Tetragonal Cd2AgSn2 from first principles

This crystal was modelled from Li2AgSn2 (I41/amd) by replacing Li by Cd.

We optimised the atoms and lattice with plane-wave PBEsol in VASP, keeping the symmetry. For comparison we relaxed it with the machine-learned potential SevenNet-0.

Computing times, on virtual CPUs of a shared server
Method | k-points | One run
PBEsol (VASP) | 7×7×7 | 2.9 min on 4 CPUs
revTPSS (VASP) | 7×7×7 | 3.5 min on 4 CPUs
SevenNet-0 | n/a | under 1 s on 1 CPU
One run is the wall time to compute the 10-atom cell from scratch, at fixed geometry with those k-points, plus any analysis of its bands, orbitals and charges, which differs between methods.

The density of states is a broadened average over interpolated bands, and can be 20% or more from the value at the Fermi level itself.

The crystal is tetragonal, I41/amd (No. 141, origin choice 1), with a = 4.496 Å, c = 23.737 Å. Its sites are Cd 8e (0, 0, 0.3213); Ag 4b (0, 0, 1/2); Sn 8e (0, 0, 0.1731).

Formation energy (eV/atom): PBEsol gives 0.055, SevenNet-0 gives −0.001
Volume per atom (Å³): PBEsol gives 23.99, SevenNet-0 gives 25.65
Density of states at E_F (states/eV per atom): PBEsol gives 0.39

It has no band gap in PBEsol.

At 0 K, SevenNet-0 finds it unstable, with imaginary vibration at the zone centre (down to 25i cm⁻¹). In PBEsol it is unstable against its elements.